Orthorhombic SrLiIn4Pd2 from first principles

This crystal was built from SrMg5Pd2 (Immm) by replacing 80% of the Mg by In in an ordered pattern, then replacing Mg by Li.

How was it computed?
The geometry is from r2SCAN (500 eV cutoff) under symmetry constraints. Values from the hybrid HSE06, PBEsol and the machine-learned potential PET-OMat-S follow a separate relaxation.

Computing times, on virtual CPUs of a shared AMD EPYC server
Method | k-points | One run
r2SCAN | 9×9×9 | 2.1 min on 1 CPU
PBEsol | 9×9×9 | 86 s on 1 CPU
r2SCAN+SOC | 9×9×9 | 84 s on 4 CPUs
HSE06 | 7×7×7 | 45 s on 8 CPUs
PET-OMat-S | n/a | under 1 s on 1 CPU
One run is the wall time to compute the 8-atom cell from scratch, at fixed geometry with those k-points, plus any analysis of its bands, orbitals and charges, which differs between methods.

HSE06 tends to make a metal's bands too wide and its moments too large, so a GGA is often nearer to measurement. The density of states is a broadened average over interpolated bands, and can be 20% or more from the value at the Fermi level itself.

Where are the atoms?
The crystal is orthorhombic, Immm (No. 71), with a = 4.279 Å, b = 8.087 Å, c = 10.307 Å. Its sites are Li 2d (0, 1/2, 0); In 8l (0, 0.190, 0.3497); Sr 2a (0, 0, 0); Pd 4j (0, 1/2, 0.2433).

What does the calculation predict?
Property | r2SCAN | HSE06 | PBEsol | PET-OMat-S
Formation energy (eV/atom) | −0.608 | −0.642 | −0.543 | −0.534
Volume per atom (Å³) | 22.29 | 22.40 | 21.65 | 22.96
Bulk modulus (GPa) | n/a | 59 | 61 | 53
Density of states at E_F (states/eV per atom) | 0.40 | 0.33 | 0.41 | n/a
Shear modulus (GPa) | n/a | n/a | 20 | 16
Debye temperature from elasticity (K) | n/a | n/a | 197 | 179
Highest phonon at Γ (cm⁻¹) | 435 | 450 | 424 | 415

It has no band gap in r2SCAN. It has none in HSE06 either.

What is known of its stability?
At 0 K, r2SCAN finds no imaginary vibration at the zone centre.